Monoclinic NaBiZr2O6 from first principles

This crystal was built from NaBiTi2O6 (P4/mmm; itself made from SrTiO3 by substitution) by relaxing it anew from a structure of space group C2/m, then replacing Ti by Zr.

Structure relaxed by PBE in the program VASP. Also run on that structure: the hybrid HSE06 (VASP). Relaxed separately: the machine-learned potential MACE-MPA-0.

Computing times, on virtual CPUs of a shared server
Method | k-points | One run
PBE (VASP) | 5×5×5 | 3.4 min on 1 CPU
LAK (VASP) | 5×5×5 | 5.3 min on 4 CPUs
HSE06 (VASP) | 3×3×3 | 7.6 min on 8 CPUs
MACE-MPA-0 | n/a | under 1 s on 1 CPU
One run is the wall time to compute the 10-atom cell from scratch, at fixed geometry with those k-points, plus any analysis of its bands, orbitals and charges, which differs between methods.

The HSE06 k-mesh misses a band edge, which was reached by a step of 0.15 eV along the PBE bands. Spin-orbit coupling is left out of the properties listed below, though the crystal holds Bi.

The crystal is monoclinic (C2/m). Its primitive cell in extended XYZ format, in Å:
10
Lattice="5.6547 -2.8968 -0.0148 5.6547 2.8968 -0.0148 -2.2355 0 5.2677" pbc="T T T"
O 9.084 0 0.582
O -0.011 0 4.656
O 6.279 -1.452 1.831
O 2.795 -1.452 3.407
O 2.795 1.452 3.407
O 6.279 1.452 1.831
Na 4.537 0 2.619
Zr 7.82 0 1.995
Zr 1.254 0 3.243
Bi 0 0 0

At 0 K, PBE finds no imaginary vibration at the zone centre, though MACE-MPA-0 finds it unstable, with imaginary vibration at the zone centre (down to 36i cm⁻¹).

Method | Band gap (eV) | Formation energy (eV/atom) | Volume per atom (Å³) | Mean static permittivity
PBE | 3.29 | −2.523 | 17.24 | 17.4
HSE06 | 4.36 | n/a | n/a | n/a
MACE-MPA-0 | n/a | −2.612 | 17.80 | n/a

In PBE the gap is indirect; the valence edge is mainly O p; the conduction edge is mainly Bi p and O p.

A sample of this composition has been made, with a cell that fits P21/m (HAL record hal-01895309 (authors and year not shown)).